Relaxed structures: Mg4Ag3In

In Mg4Ag3In, one In atom in 4 was replaced by Ga, Cd or Tl. All runs used one cell of 32 atoms, in which the atoms and the lattice relaxed.

Mg4Ag3In (P4/mmm), relaxed in r2SCAN:
{"group": "P4/mmm", "cell": {"a": 4.676, "c": 6.971}, "sites": [["Ag", "1a", 0, 0, 0], ["Ag", "1b", 0, 0, 0.5], ["Ag", "1c", 0.5, 0.5, 0], ["In", "1d", 0.5, 0.5, 0.5], ["Mg", "4i", 0, 0.5, 0.2356]]}

Mg4Ag3In (P4/mmm), relaxed in PBEsol:
{"group": "P4/mmm", "cell": {"a": 4.631, "c": 6.982}, "sites": [["Ag", "1a", 0, 0, 0], ["Ag", "1b", 0, 0, 0.5], ["Ag", "1c", 0.5, 0.5, 0], ["In", "1d", 0.5, 0.5, 0.5], ["Mg", "4i", 0, 0.5, 0.2355]]}

Mg4Ag3In (P4/mmm), relaxed in HSE06:
{"group": "P4/mmm", "cell": {"a": 4.708, "c": 7.013}, "sites": [["Ag", "1a", 0, 0, 0], ["Ag", "1b", 0, 0, 0.5], ["Ag", "1c", 0.5, 0.5, 0], ["In", "1d", 0.5, 0.5, 0.5], ["Mg", "4i", 0, 0.5, 0.2356]]}

Ga substituting for In in Mg4Ag3In (P4/mmm), 1 in 4, relaxed in r2SCAN:
{"group": "I4/mmm", "cell": {"a": 9.309, "c": 13.897}, "sites": [["Ag", "4d", 0, 0.5, 0.25], ["Ag", "4e", 0, 0, 0.2486], ["Ag", "8f", 0.25, 0.25, 0.25], ["Ag", "8h", 0.2481, 0.2481, 0], ["Ga", "2b", 0, 0, 0.5], ["In", "2a", 0, 0, 0], ["In", "4c", 0, 0.5, 0], ["Mg", "16n", 0, 0.2444, 0.3714], ["Mg", "16n", 0, 0.2508, 0.1328]]}

Ga substituting for In in Mg4Ag3In (P4/mmm), 1 in 4, relaxed in PBEsol:
{"group": "I4/mmm", "cell": {"a": 9.233, "c": 13.893}, "sites": [["Ag", "4d", 0, 0.5, 0.25], ["Ag", "4e", 0, 0, 0.2487], ["Ag", "8f", 0.25, 0.25, 0.25], ["Ag", "8h", 0.2484, 0.2484, 0], ["Ga", "2b", 0, 0, 0.5], ["In", "2a", 0, 0, 0], ["In", "4c", 0, 0.5, 0], ["Mg", "16n", 0, 0.2448, 0.3711], ["Mg", "16n", 0, 0.2507, 0.1327]]}

Ga substituting for In in Mg4Ag3In (P4/mmm), 1 in 4, relaxed in HSE06:
{"group": "I4/mmm", "cell": {"a": 9.37, "c": 14.012}, "sites": [["Ag", "4d", 0, 0.5, 0.25], ["Ag", "4e", 0, 0, 0.2486], ["Ag", "8f", 0.25, 0.25, 0.25], ["Ag", "8h", 0.2483, 0.2483, 0], ["Ga", "2b", 0, 0, 0.5], ["In", "2a", 0, 0, 0], ["In", "4c", 0, 0.5, 0], ["Mg", "16n", 0, 0.2447, 0.3712], ["Mg", "16n", 0, 0.2508, 0.1327]]}

Cd substituting for In in Mg4Ag3In (P4/mmm), 1 in 4, relaxed in r2SCAN:
{"group": "I4/mmm", "cell": {"a": 9.442, "c": 13.601}, "sites": [["Ag", "4d", 0, 0.5, 0.25], ["Ag", "4e", 0, 0, 0.2508], ["Ag", "8f", 0.25, 0.25, 0.25], ["Ag", "8h", 0.2491, 0.2491, 0.5], ["Cd", "2b", 0, 0, 0.5], ["In", "2a", 0, 0, 0], ["In", "4c", 0, 0.5, 0], ["Mg", "16n", 0, 0.2483, 0.3695], ["Mg", "16n", 0, 0.25, 0.1321]]}

Cd substituting for In in Mg4Ag3In (P4/mmm), 1 in 4, relaxed in PBEsol:
{"group": "I4/mmm", "cell": {"a": 9.386, "c": 13.522}, "sites": [["Ag", "4d", 0, 0.5, 0.25], ["Ag", "4e", 0, 0, 0.2506], ["Ag", "8f", 0.25, 0.25, 0.25], ["Ag", "8h", 0.2495, 0.2495, 0.5], ["Cd", "2b", 0, 0, 0.5], ["In", "2a", 0, 0, 0], ["In", "4c", 0, 0.5, 0], ["Mg", "16n", 0, 0.2481, 0.3696], ["Mg", "16n", 0, 0.2502, 0.1323]]}

Cd substituting for In in Mg4Ag3In (P4/mmm), 1 in 4, relaxed in HSE06:
{"group": "I4/mmm", "cell": {"a": 9.51, "c": 13.685}, "sites": [["Ag", "4d", 0, 0.5, 0.25], ["Ag", "4e", 0, 0, 0.2509], ["Ag", "8f", 0.25, 0.25, 0.25], ["Ag", "8h", 0.2492, 0.2492, 0.5], ["Cd", "2b", 0, 0, 0.5], ["In", "2a", 0, 0, 0], ["In", "4c", 0, 0.5, 0], ["Mg", "16n", 0, 0.2485, 0.3694], ["Mg", "16n", 0, 0.2499, 0.1321]]}

Tl substituting for In in Mg4Ag3In (P4/mmm), 1 in 4, relaxed in r2SCAN:
{"group": "I4/mmm", "cell": {"a": 9.344, "c": 14.003}, "sites": [["Ag", "4d", 0, 0.5, 0.25], ["Ag", "4e", 0, 0, 0.2488], ["Ag", "8f", 0.25, 0.25, 0.25], ["Ag", "8h", 0.2466, 0.2466, 0], ["In", "2a", 0, 0, 0], ["In", "4c", 0, 0.5, 0], ["Mg", "16n", 0, 0.2499, 0.3681], ["Mg", "16n", 0, 0.2503, 0.1325], ["Tl", "2b", 0, 0, 0.5]]}

Tl substituting for In in Mg4Ag3In (P4/mmm), 1 in 4, relaxed in PBEsol:
{"group": "I4/mmm", "cell": {"a": 9.269, "c": 13.982}, "sites": [["Ag", "4d", 0, 0.5, 0.25], ["Ag", "4e", 0, 0, 0.2491], ["Ag", "8f", 0.25, 0.25, 0.25], ["Ag", "8h", 0.2468, 0.2468, 0], ["In", "2a", 0, 0, 0], ["In", "4c", 0, 0.5, 0], ["Mg", "16n", 0, 0.2501, 0.3679], ["Mg", "16n", 0, 0.2502, 0.1326], ["Tl", "2b", 0, 0, 0.5]]}

Tl substituting for In in Mg4Ag3In (P4/mmm), 1 in 4, relaxed in HSE06:
{"group": "I4/mmm", "cell": {"a": 9.411, "c": 14.084}, "sites": [["Ag", "4d", 0, 0.5, 0.25], ["Ag", "4e", 0, 0, 0.2489], ["Ag", "8f", 0.25, 0.25, 0.25], ["Ag", "8h", 0.2469, 0.2469, 0], ["In", "2a", 0, 0, 0], ["In", "4c", 0, 0.5, 0], ["Mg", "16n", 0, 0.25, 0.368], ["Mg", "16n", 0, 0.2502, 0.1325], ["Tl", "2b", 0, 0, 0.5]]}
